Relaxed structures: TiFeGe

In TiFeGe, every Ge atom was replaced by Si, Sn or Pb. Each began in the structure of TiFeGe, and the atoms and the lattice relaxed within its symmetry.

TiFeGe (P63/mmc), unstable to distortion according to a learned potential, relaxed in PBEsol (VASP):
{"group": "P6_3/mmc", "cell": {"a": 4.136, "c": 5.252}, "sites": [["Fe", "2c", "1/3", "2/3", 0.25], ["Ge", "2d", "1/3", "2/3", 0.75], ["Ti", "2a", 0, 0, 0]]}

TiFeSi (P63/mmc), held on the lattice of TiFeGe, spin-polarized, relaxed in PBEsol (VASP):
{"group": "P6_3/mmc", "cell": {"a": 4.137, "c": 5.252}, "sites": [["Fe", "2c", "1/3", "2/3", 0.25], ["Si", "2d", "1/3", "2/3", 0.75], ["Ti", "2a", 0, 0, 0]]}
